Relaxed structures: Ti8Al2C3N3

The amount of O in Ti8Al2C3N3 was varied, by putting it in place of one N atom (site 2 of 3) in cells of 48 and 32 atoms. In each cell the atoms and the lattice relaxed.

Ti8Al2C3N3 (P3m1), relaxed in r2SCAN:
{"group": "P3m1", "cell": {"a": 3.027, "c": 23.473}, "sites": [["Al", "1a", 0, 0, 0.7503], ["Al", "1c", "2/3", "1/3", 0.2487], ["C", "1a", 0, 0, 0.3929], ["C", "1c", "2/3", "1/3", 0.6059], ["C", "1c", "2/3", "1/3", 0.8952], ["N", "1a", 0, 0, 0.1056], ["N", "1b", "1/3", "2/3", 0.0026], ["N", "1b", "1/3", "2/3", 0.4993], ["Ti", "1a", 0, 0, 0.5517], ["Ti", "1a", 0, 0, 0.9479], ["Ti", "1b", "1/3", "2/3", 0.1537], ["Ti", "1b", "1/3", "2/3", 0.345], ["Ti", "1b", "1/3", "2/3", 0.6535], ["Ti", "1b", "1/3", "2/3", 0.847], ["Ti", "1c", "2/3", "1/3", 0.054], ["Ti", "1c", "2/3", "1/3", 0.4469]]}

Ti8Al2C3N3 (P3m1), relaxed in PBEsol:
{"group": "P3m1", "cell": {"a": 3.012, "c": 23.269}, "sites": [["Al", "1a", 0, 0, 0.7501], ["Al", "1c", "2/3", "1/3", 0.2489], ["C", "1a", 0, 0, 0.3929], ["C", "1c", "2/3", "1/3", 0.6058], ["C", "1c", "2/3", "1/3", 0.8951], ["N", "1a", 0, 0, 0.1058], ["N", "1b", "1/3", "2/3", 0.0024], ["N", "1b", "1/3", "2/3", 0.4993], ["Ti", "1a", 0, 0, 0.5507], ["Ti", "1a", 0, 0, 0.9483], ["Ti", "1b", "1/3", "2/3", 0.1534], ["Ti", "1b", "1/3", "2/3", 0.3457], ["Ti", "1b", "1/3", "2/3", 0.6528], ["Ti", "1b", "1/3", "2/3", 0.847], ["Ti", "1c", "2/3", "1/3", 0.0539], ["Ti", "1c", "2/3", "1/3", 0.4479]]}

Ti8Al2C3N3 (P3m1), relaxed in r2SCAN+D3(BJ)-ATM:
{"group": "P3m1", "cell": {"a": 3.018, "c": 23.398}, "sites": [["Al", "1a", 0, 0, 0.7503], ["Al", "1c", "2/3", "1/3", 0.2487], ["C", "1a", 0, 0, 0.3928], ["C", "1c", "2/3", "1/3", 0.606], ["C", "1c", "2/3", "1/3", 0.8951], ["N", "1a", 0, 0, 0.1056], ["N", "1b", "1/3", "2/3", 0.0025], ["N", "1b", "1/3", "2/3", 0.4994], ["Ti", "1a", 0, 0, 0.5516], ["Ti", "1a", 0, 0, 0.9479], ["Ti", "1b", "1/3", "2/3", 0.1539], ["Ti", "1b", "1/3", "2/3", 0.3449], ["Ti", "1b", "1/3", "2/3", 0.6537], ["Ti", "1b", "1/3", "2/3", 0.8467], ["Ti", "1c", "2/3", "1/3", 0.054], ["Ti", "1c", "2/3", "1/3", 0.4469]]}

Ti8Al2C3N3 (P3m1), relaxed in HISS:
{"group": "P3m1", "cell": {"a": 2.998, "c": 23.305}, "sites": [["Al", "1a", 0, 0, 0.7506], ["Al", "1c", "2/3", "1/3", 0.2484], ["C", "1a", 0, 0, 0.393], ["C", "1c", "2/3", "1/3", 0.6058], ["C", "1c", "2/3", "1/3", 0.8954], ["N", "1a", 0, 0, 0.1051], ["N", "1b", "1/3", "2/3", 0.0027], ["N", "1b", "1/3", "2/3", 0.4994], ["Ti", "1a", 0, 0, 0.5524], ["Ti", "1a", 0, 0, 0.9476], ["Ti", "1b", "1/3", "2/3", 0.1536], ["Ti", "1b", "1/3", "2/3", 0.3447], ["Ti", "1b", "1/3", "2/3", 0.6538], ["Ti", "1b", "1/3", "2/3", 0.8473], ["Ti", "1c", "2/3", "1/3", 0.0542], ["Ti", "1c", "2/3", "1/3", 0.4461]]}

Ti8Al2C3N3 (P3m1), relaxed in HSE06:
{"group": "P3m1", "cell": {"a": 3.011, "c": 23.36}, "sites": [["Al", "1a", 0, 0, 0.7506], ["Al", "1c", "2/3", "1/3", 0.2485], ["C", "1a", 0, 0, 0.3929], ["C", "1c", "2/3", "1/3", 0.6058], ["C", "1c", "2/3", "1/3", 0.8954], ["N", "1a", 0, 0, 0.1053], ["N", "1b", "1/3", "2/3", 0.0027], ["N", "1b", "1/3", "2/3", 0.4993], ["Ti", "1a", 0, 0, 0.552], ["Ti", "1a", 0, 0, 0.9478], ["Ti", "1b", "1/3", "2/3", 0.1534], ["Ti", "1b", "1/3", "2/3", 0.3448], ["Ti", "1b", "1/3", "2/3", 0.6536], ["Ti", "1b", "1/3", "2/3", 0.8473], ["Ti", "1c", "2/3", "1/3", 0.0542], ["Ti", "1c", "2/3", "1/3", 0.4464]]}

O substituting for N (site 2 of 3) in Ti8Al2C3N3 (P3m1), 11.1% O, relaxed in r2SCAN:
{"group": "P31m", "cell": {"a": 5.239, "c": 23.519}, "sites": [["Al", "3c", 0, 0.3328, 0.2493], ["Al", "3c", 0, 0.6671, 0.7518], ["C", "3c", 0, 0.3326, 0.607], ["C", "3c", 0, 0.6666, 0.1046], ["C", "3c", 0, 0.6673, 0.3943], ["N", "1a", 0, 0, 0.9974], ["N", "2b", "1/3", "2/3", 0.5006], ["N", "2b", "1/3", "2/3", 0.9974], ["N", "3c", 0, 0.3334, 0.8946], ["O", "1a", 0, 0, 0.5007], ["Ti", "1a", 0, 0, 0.1527], ["Ti", "1a", 0, 0, 0.3461], ["Ti", "1a", 0, 0, 0.6554], ["Ti", "1a", 0, 0, 0.8466], ["Ti", "2b", "1/3", "2/3", 0.1528], ["Ti", "2b", "1/3", "2/3", 0.3454], ["Ti", "2b", "1/3", "2/3", 0.6561], ["Ti", "2b", "1/3", "2/3", 0.8466], ["Ti", "3c", 0, 0.3333, 0.052], ["Ti", "3c", 0, 0.342, 0.4461], ["Ti", "3c", 0, 0.6581, 0.5554], ["Ti", "3c", 0, 0.6667, 0.9461]]}

O substituting for N (site 2 of 3) in Ti8Al2C3N3 (P3m1), 11.1% O, relaxed in PBEsol:
{"group": "P31m", "cell": {"a": 5.207, "c": 23.363}, "sites": [["Al", "3c", 0, 0.333, 0.2493], ["Al", "3c", 0, 0.667, 0.7517], ["C", "3c", 0, 0.3325, 0.607], ["C", "3c", 0, 0.6666, 0.1046], ["C", "3c", 0, 0.6674, 0.3943], ["N", "1a", 0, 0, 0.9976], ["N", "2b", "1/3", "2/3", 0.5007], ["N", "2b", "1/3", "2/3", 0.9976], ["N", "3c", 0, 0.3334, 0.8944], ["O", "1a", 0, 0, 0.5007], ["Ti", "1a", 0, 0, 0.1525], ["Ti", "1a", 0, 0, 0.3464], ["Ti", "1a", 0, 0, 0.6551], ["Ti", "1a", 0, 0, 0.8471], ["Ti", "2b", "1/3", "2/3", 0.1525], ["Ti", "2b", "1/3", "2/3", 0.3458], ["Ti", "2b", "1/3", "2/3", 0.6557], ["Ti", "2b", "1/3", "2/3", 0.8471], ["Ti", "3c", 0, 0.3333, 0.0516], ["Ti", "3c", 0, 0.3413, 0.4466], ["Ti", "3c", 0, 0.6588, 0.5549], ["Ti", "3c", 0, 0.6667, 0.9462]]}

O substituting for N (site 2 of 3) in Ti8Al2C3N3 (P3m1), 11.1% O, relaxed in r2SCAN+D3(BJ)-ATM:
{"group": "P31m", "cell": {"a": 5.223, "c": 23.449}, "sites": [["Al", "3c", 0, 0.3329, 0.2483], ["Al", "3c", 0, 0.6671, 0.7507], ["C", "3c", 0, 0.3327, 0.6058], ["C", "3c", 0, 0.3334, 0.8953], ["C", "3c", 0, 0.6674, 0.393], ["N", "1a", 0, 0, 0.0025], ["N", "2b", "1/3", "2/3", 0.0025], ["N", "2b", "1/3", "2/3", 0.4994], ["N", "3c", 0, 0.6666, 0.1055], ["O", "1a", 0, 0, 0.4993], ["Ti", "1a", 0, 0, 0.1536], ["Ti", "1a", 0, 0, 0.3444], ["Ti", "1a", 0, 0, 0.6541], ["Ti", "1a", 0, 0, 0.847], ["Ti", "2b", "1/3", "2/3", 0.1536], ["Ti", "2b", "1/3", "2/3", 0.3437], ["Ti", "2b", "1/3", "2/3", 0.6548], ["Ti", "2b", "1/3", "2/3", 0.847], ["Ti", "3c", 0, 0.3333, 0.054], ["Ti", "3c", 0, 0.3417, 0.4446], ["Ti", "3c", 0, 0.6582, 0.5539], ["Ti", "3c", 0, 0.6667, 0.948]]}

O substituting for N (site 2 of 3) in Ti8Al2C3N3 (P3m1), 11.1% O, relaxed in HISS:
{"group": "P31m", "cell": {"a": 5.192, "c": 23.336}, "sites": [["Al", "3c", 0, 0.333, 0.2482], ["Al", "3c", 0, 0.6671, 0.7508], ["C", "3c", 0, 0.3326, 0.6056], ["C", "3c", 0, 0.3334, 0.8956], ["C", "3c", 0, 0.6675, 0.3931], ["N", "1a", 0, 0, 0.0028], ["N", "2b", "1/3", "2/3", 0.0028], ["N", "2b", "1/3", "2/3", 0.4994], ["N", "3c", 0, 0.6667, 0.105], ["O", "1a", 0, 0, 0.4994], ["Ti", "1a", 0, 0, 0.1534], ["Ti", "1a", 0, 0, 0.3447], ["Ti", "1a", 0, 0, 0.6537], ["Ti", "1a", 0, 0, 0.8475], ["Ti", "2b", "1/3", "2/3", 0.1534], ["Ti", "2b", "1/3", "2/3", 0.3439], ["Ti", "2b", "1/3", "2/3", 0.6545], ["Ti", "2b", "1/3", "2/3", 0.8475], ["Ti", "3c", 0, 0.3333, 0.0542], ["Ti", "3c", 0, 0.3421, 0.4442], ["Ti", "3c", 0, 0.6578, 0.5542], ["Ti", "3c", 0, 0.6667, 0.9477]]}

O substituting for N (site 2 of 3) in Ti8Al2C3N3 (P3m1), 11.1% O, relaxed in HSE06:
{"group": "P31m", "cell": {"a": 5.213, "c": 23.396}, "sites": [["Al", "3c", 0, 0.333, 0.2482], ["Al", "3c", 0, 0.6671, 0.7508], ["C", "3c", 0, 0.3326, 0.6056], ["C", "3c", 0, 0.3334, 0.8956], ["C", "3c", 0, 0.6675, 0.393], ["N", "1a", 0, 0, 0.0027], ["N", "2b", "1/3", "2/3", 0.0027], ["N", "2b", "1/3", "2/3", 0.4993], ["N", "3c", 0, 0.6667, 0.1053], ["O", "1a", 0, 0, 0.4993], ["Ti", "1a", 0, 0, 0.1532], ["Ti", "1a", 0, 0, 0.3446], ["Ti", "1a", 0, 0, 0.6537], ["Ti", "1a", 0, 0, 0.8476], ["Ti", "2b", "1/3", "2/3", 0.1532], ["Ti", "2b", "1/3", "2/3", 0.3439], ["Ti", "2b", "1/3", "2/3", 0.6544], ["Ti", "2b", "1/3", "2/3", 0.8475], ["Ti", "3c", 0, 0.3333, 0.0541], ["Ti", "3c", 0, 0.3421, 0.4443], ["Ti", "3c", 0, 0.6578, 0.554], ["Ti", "3c", 0, 0.6667, 0.9479]]}

O substituting for N (site 2 of 3) in Ti8Al2C3N3 (P3m1), 16.7% O, relaxed in r2SCAN:
32
Lattice="3.0252 0 0 -1.5126 2.6199 0 0 0 47.0649" pbc="T T T"
N 0 1.747 0.035
Ti 1.513 0.873 1.244
N 0 0 2.455
Ti 0 1.747 3.583
Al 1.513 0.873 5.814
Ti 0 1.747 8.071
C 0 0 9.234
Ti 1.513 0.873 10.38
O 0 1.747 11.749
Ti 0 0 13.116
C 1.513 0.873 14.265
Ti 0 1.747 15.424
Al 0 0 17.694
Ti 0 1.747 19.966
C 1.513 0.873 21.098
Ti 0 0 22.335
N 0 1.747 23.619
Ti 1.513 0.873 24.825
N 0 0 26.038
Ti 0 1.747 27.167
Al 1.513 0.873 29.398
Ti 0 1.747 31.661
C 0 0 32.784
Ti 1.513 0.873 34.054
N 0 1.747 35.284
Ti 0 0 36.509
C 1.513 0.873 37.785
Ti 0 1.747 38.902
Al 0 0 41.177
Ti 0 1.747 43.445
C 1.513 0.873 44.579
Ti 0 0 45.817

O substituting for N (site 2 of 3) in Ti8Al2C3N3 (P3m1), 16.7% O, relaxed in PBEsol:
32
Lattice="3.0081 0 0 -1.504 2.6051 0 0 0 46.7134" pbc="T T T"
N 0 1.737 0.026
Ti 1.504 0.868 1.228
N 0 0 2.437
Ti 0 1.737 3.542
Al 1.504 0.868 5.771
Ti 0 1.737 8.017
C 0 0 9.163
Ti 1.504 0.868 10.316
O 0 1.737 11.661
Ti 0 0 13.004
C 1.504 0.868 14.159
Ti 0 1.737 15.302
Al 0 0 17.562
Ti 0 1.737 19.824
C 1.504 0.868 20.943
Ti 0 0 22.181
N 0 1.737 23.443
Ti 1.504 0.868 24.643
N 0 0 25.852
Ti 0 1.737 26.96
Al 1.504 0.868 29.187
Ti 0 1.737 31.44
C 0 0 32.542
Ti 1.504 0.868 33.819
N 0 1.737 35.02
Ti 0 0 36.218
C 1.504 0.868 37.499
Ti 0 1.737 38.598
Al 0 0 40.863
Ti 0 1.737 43.12
C 1.504 0.868 44.241
Ti 0 0 45.48

O substituting for N (site 2 of 3) in Ti8Al2C3N3 (P3m1), 16.7% O, relaxed in r2SCAN+D3(BJ)-ATM:
32
Lattice="3.016 0 0 -1.508 2.6119 0 0 0 46.9182" pbc="T T T"
N 0 1.741 0.035
Ti 1.508 0.871 1.242
N 0 0 2.45
Ti 0 1.741 3.578
Al 1.508 0.871 5.798
Ti 0 1.741 8.042
C 0 0 9.204
Ti 1.508 0.871 10.35
O 0 1.741 11.713
Ti 0 0 13.073
C 1.508 0.871 14.222
Ti 0 1.741 15.381
Al 0 0 17.637
Ti 0 1.741 19.896
C 1.508 0.871 21.029
Ti 0 0 22.263
N 0 1.741 23.544
Ti 1.508 0.871 24.748
N 0 0 25.957
Ti 0 1.741 27.087
Al 1.508 0.871 29.307
Ti 0 1.741 31.558
C 0 0 32.68
Ti 1.508 0.871 33.947
N 0 1.741 35.174
Ti 0 0 36.397
C 1.508 0.871 37.669
Ti 0 1.741 38.787
Al 0 0 41.049
Ti 0 1.741 43.304
C 1.508 0.871 44.438
Ti 0 0 45.674

O substituting for N (site 2 of 3) in Ti8Al2C3N3 (P3m1), 16.7% O, relaxed in HISS:
32
Lattice="2.997 0 0 -1.4985 2.5955 0 0 0 46.7366" pbc="T T T"
N 0 1.73 0.041
Ti 1.499 0.865 1.243
N 0 0 2.428
Ti 0 1.73 3.559
Al 1.499 0.865 5.77
Ti 0 1.73 8.015
C 0 0 9.167
Ti 1.499 0.865 10.291
O 0 1.73 11.667
Ti 0 0 13.039
C 1.499 0.865 14.167
Ti 0 1.73 15.314
Al 0 0 17.571
Ti 0 1.73 19.831
C 1.499 0.865 20.953
Ti 0 0 22.167
N 0 1.73 23.457
Ti 1.499 0.865 24.655
N 0 0 25.841
Ti 0 1.73 26.975
Al 1.499 0.865 29.186
Ti 0 1.73 31.433
C 0 0 32.559
Ti 1.499 0.865 33.798
N 0 1.73 35.039
Ti 0 0 36.272
C 1.499 0.865 37.52
Ti 0 1.73 38.638
Al 0 0 40.899
Ti 0 1.73 43.151
C 1.499 0.865 44.276
Ti 0 0 45.492

O substituting for N (site 2 of 3) in Ti8Al2C3N3 (P3m1), 16.7% O, relaxed in HSE06:
32
Lattice="3.0096 0 0 -1.5048 2.6064 0 0 0 46.8421" pbc="T T T"
N 0 1.738 0.041
Ti 1.505 0.869 1.245
N 0 0 2.441
Ti 0 1.738 3.563
Al 1.505 0.869 5.785
Ti 0 1.738 8.034
C 0 0 9.187
Ti 1.505 0.869 10.32
O 0 1.738 11.692
Ti 0 0 13.061
C 1.505 0.869 14.198
Ti 0 1.738 15.346
Al 0 0 17.61
Ti 0 1.738 19.876
C 1.505 0.869 20.999
Ti 0 0 22.222
N 0 1.738 23.508
Ti 1.505 0.869 24.71
N 0 0 25.906
Ti 0 1.738 27.031
Al 1.505 0.869 29.252
Ti 0 1.738 31.506
C 0 0 32.63
Ti 1.505 0.869 33.88
N 0 1.738 35.117
Ti 0 0 36.348
C 1.505 0.869 37.606
Ti 0 1.738 38.723
Al 0 0 40.991
Ti 0 1.738 43.25
C 1.505 0.869 44.375
Ti 0 0 45.599
